Tetragonal Ca2MgIn3Zn8 from first principles

This crystal was built from CaMg2Zn4 (I4/mmm) by replacing 75% of the Mg by In in an ordered pattern.

We optimised the atoms and lattice with plane-wave r2SCAN in VASP, keeping the symmetry. For comparison we relaxed it with PBEsol (VASP) and the machine-learned potential PET-MAD-S 1.6.

Computing times, on virtual CPUs of a shared AMD EPYC server
Method | k-points | One run
r2SCAN (VASP) | 5×4×4 | not given
r2SCAN (GPAW) | 5×4×4 | 30 min on 8 CPUs
PBEsol (VASP) | 5×4×4 | not given
MS0 (VASP) | 5×4×4 | not given
PET-MAD-S 1.6 | n/a | under 1 s on 1 CPU
One run is the wall time to compute the 14-atom cell from scratch, at fixed geometry with those k-points, plus any analysis of its bands, orbitals and charges, which differs between methods.

A machine-learned potential finds that this structure, once disturbed, distorts and gains at least 32 meV per atom. In a related crystal, the density of states within 0.4 eV of E_F still moved on a denser k-mesh. The density of states is a broadened average over interpolated bands, and can be 20% or more from the value at the Fermi level itself.

Formation energy (eV/atom): r2SCAN gives −0.126, PBEsol gives −0.105, PET-MAD-S 1.6 gives −0.172
Volume per atom (Å³): r2SCAN gives 19.88, PBEsol gives 19.43, PET-MAD-S 1.6 gives 19.69
Density of states within 0.4 eV of E_F (states/eV per atom): r2SCAN gives 0.36, PBEsol gives 0.38

It has no band gap in r2SCAN.

At 0 K, PET-MAD-S 1.6 finds almost no stiffness against one strain.

The crystal is tetragonal (P-4m2). Its primitive cell in POSCAR format:
Ca2MgIn3Zn8
1.0
0 0 5.7533
-6.9545 0 0
0 -6.9545 0
In Mg Ca Zn
3 1 2 8
Direct
0.25 0 0.5
0.75 0.5 0
0.75 0 0.5
0.25 0.5 0
0.9467 0 0
0.5533 0.5 0.5
0.0423 0.6816 0.687
0.4577 0.187 0.1816
0.4577 0.813 0.8184
0.0423 0.3184 0.313
0.4577 0.813 0.1816
0.0423 0.3184 0.687
0.4577 0.187 0.8184
0.0423 0.6816 0.313